Computed properties of Rb4Cl2FI (I4/mmm)

This crystal was built from Rb4Cl2BrI (I4/mmm) by replacing Br by F.

HSE06: hybrid DFT (our DFT code), gave the structure
r2SCAN: meta-GGA DFT (our DFT code), relaxed for itself
r2SCAN+SOC: meta-GGA DFT (our DFT code), relaxed for itself
PET-MAD-S 1.6: machine-learned potential, relaxed for itself

Computing times, on virtual CPUs of a shared AMD EPYC server
Method | k-points | One run
HSE06 (our DFT code) | 5×5×5 | 46 s on 8 CPUs
r2SCAN (our DFT code) | 5×5×5 | 46 s on 1 CPU
r2SCAN+SOC (our DFT code) | 5×5×5 | 71 s on 2 CPUs
MN15-L (VASP) | 5×5×5 | not given
DSH (our DFT code) | 3×3×3 | 97 s on 2 CPUs
HSE06+BSE (VASP) | 5×5×5 | not given
PET-MAD-S 1.6 | n/a | under 1 s on 1 CPU
One run is the wall time to compute the 8-atom cell from scratch, at fixed geometry with those k-points, plus any analysis of its bands, orbitals and charges, which differs between methods. One run of DSH (our DFT code) leaves out the run for its permittivity. The time of a method with +BSE in its name includes its semilocal bands and screening, but not the run whose gap it borrows.

The formation energy's elemental references include the I2 molecule.

Tetragonal, I4/mmm (No. 139), with a = 6.857 Å, c = 12.972 Å
Cl 4d (0, 1/2, 1/4)
F 2b (0, 0, 1/2)
Rb 4c (0, 1/2, 0), 4e (0, 0, 0.2906)
I 2a (0, 0, 0)

Property | HSE06 | r2SCAN | r2SCAN+SOC | PET-MAD-S 1.6
Band gap (eV) | 5.23 | 4.75 | 4.48 | n/a
Formation energy (eV/atom) | −2.075 | −2.214 | −2.211 | −2.235
Volume per atom (Å³) | 38.12 | 37.35 | 37.36 | 37.16
Bulk modulus (GPa) | n/a | n/a | n/a | 15
Harmonic-mean electron mass (m_e) | n/a | 0.429 | 0.429 | n/a
Shear modulus (GPa) | n/a | n/a | n/a | 9
Debye temperature from elasticity (K) | n/a | n/a | n/a | 168
Highest TO phonon at Γ (cm⁻¹) | 203 | 215 | n/a | 217

In HSE06 the gap is nearly direct. The hybrid DSH in our DFT code disagrees on the band gap, giving 7.52 eV. Local-orbital LDA in the program CP2K disagrees on the volume per atom, giving 33.81 Å³. Excitons were added by the Bethe-Salpeter equation (HSE06+BSE, in VASP), on PBEsol bands moved rigidly to the gap of HSE06. In tests, such excitons' binding energies lay up to 35% above those of published calculations. The ions are held still. In a polar crystal their screening weakens the real binding, at times severalfold if it is well under 1 eV. The equation's k-mesh and limited bands can put its refractive index 5% off, or 10% near the absorption edge. HSE06's gap is often 1 to 3 eV too narrow in a wide-gap crystal, and about 1 eV in a thin film, which puts the excitons too low by as much, and an index up to 15% too high. In HSE06+BSE, the lowest direct exciton's binding energy is 0.91 eV, the lowest bright exciton's energy is 4.36 eV and the mean refractive index at 589 nm is 1.69. The binding energy counts from the smallest direct gap, and that exciton is bright.

At 0 K, HSE06 finds it unstable, with imaginary vibration at the zone centre (down to 75i cm⁻¹).